Relaxed structures: Y2GeO5

Biaxial strain was applied to Y2GeO5 in the (100) plane. Positive strain is tensile. The atoms and the rest of the lattice relaxed, so that the only stress is the imposed one.

Y2GeO5 (C2/c), relaxed in PBEsol (VASP):
{"group": "C2/c", "cell": {"a": 14.862, "b": 6.799, "c": 10.391, "beta": 121.93}, "sites": [["Ge", "8f", 0.1854, 0.4053, 0.8089], ["O", "8f", 0.017, 0.0977, 0.3976], ["O", "8f", 0.0832, 0.4973, 0.6336], ["O", "8f", 0.1156, 0.2008, 0.8216], ["O", "8f", 0.1952, 0.1553, 0.175], ["O", "8f", 0.2049, 0.4259, 0.4488], ["Y", "8f", 0.0344, 0.2415, 0.9632], ["Y", "8f", 0.1367, 0.13, 0.3365]]}

Y2GeO5 (C2/c), -2.4% biaxial strain in the (100) plane, relaxed in PBEsol (VASP):
{"group": "C2/c", "cell": {"a": 15.029, "b": 6.636, "c": 10.142, "beta": 121.7}, "sites": [["Ge", "8f", 0.1865, 0.4019, 0.8132], ["O", "8f", 0.0193, 0.1023, 0.4017], ["O", "8f", 0.0811, 0.4859, 0.1453], ["O", "8f", 0.1127, 0.1932, 0.8137], ["O", "8f", 0.1964, 0.1543, 0.1729], ["O", "8f", 0.206, 0.4368, 0.4635], ["Y", "8f", 0.0341, 0.2427, 0.9579], ["Y", "8f", 0.1336, 0.1452, 0.3329]]}

Y2GeO5 (C2/c), -1.2% biaxial strain in the (100) plane, relaxed in PBEsol (VASP):
{"group": "C2/c", "cell": {"a": 14.945, "b": 6.718, "c": 10.266, "beta": 121.84}, "sites": [["Ge", "8f", 0.1859, 0.4037, 0.8112], ["O", "8f", 0.0182, 0.1002, 0.3998], ["O", "8f", 0.0818, 0.4936, 0.1396], ["O", "8f", 0.1139, 0.1967, 0.8172], ["O", "8f", 0.1959, 0.1547, 0.1738], ["O", "8f", 0.2053, 0.4318, 0.4566], ["Y", "8f", 0.0341, 0.242, 0.9602], ["Y", "8f", 0.135, 0.1381, 0.3344]]}

Y2GeO5 (C2/c), +1.2% biaxial strain in the (100) plane, relaxed in PBEsol (VASP):
{"group": "C2/c", "cell": {"a": 14.762, "b": 6.881, "c": 10.516, "beta": 122.03}, "sites": [["Ge", "8f", 0.1847, 0.4068, 0.8076], ["O", "8f", 0.016, 0.0945, 0.3959], ["O", "8f", 0.084, 0.4903, 0.63], ["O", "8f", 0.1177, 0.2043, 0.827], ["O", "8f", 0.195, 0.1556, 0.1762], ["O", "8f", 0.2044, 0.4204, 0.4422], ["Y", "8f", 0.0351, 0.2408, 0.9668], ["Y", "8f", 0.1385, 0.123, 0.3383]]}

Y2GeO5 (C2/c), +2.4% biaxial strain in the (100) plane, relaxed in PBEsol (VASP):
{"group": "C2/c", "cell": {"a": 14.635, "b": 6.963, "c": 10.641, "beta": 122.02}, "sites": [["Ge", "8f", 0.1835, 0.408, 0.8077], ["O", "8f", 0.015, 0.0903, 0.3941], ["O", "8f", 0.0834, 0.4846, 0.6293], ["O", "8f", 0.1211, 0.207, 0.8357], ["O", "8f", 0.1957, 0.1558, 0.1784], ["O", "8f", 0.2039, 0.4151, 0.437], ["Y", "8f", 0.0368, 0.2402, 0.9721], ["Y", "8f", 0.1403, 0.1167, 0.3401]]}

Y2GeO5 (C2/c), +2.4% biaxial strain in the (100) plane, other dimensions held, relaxed in PBEsol (VASP):
{"group": "C2/c", "cell": {"a": 14.963, "b": 6.963, "c": 10.64, "beta": 122.55}, "sites": [["Ge", "8f", 0.1854, 0.4055, 0.806], ["O", "8f", 0.0151, 0.0929, 0.3945], ["O", "8f", 0.0851, 0.4822, 0.6267], ["O", "8f", 0.1203, 0.2074, 0.8318], ["O", "8f", 0.1951, 0.1558, 0.1784], ["O", "8f", 0.2066, 0.4163, 0.436], ["Y", "8f", 0.0361, 0.2399, 0.9702], ["Y", "8f", 0.139, 0.1186, 0.3403]]}
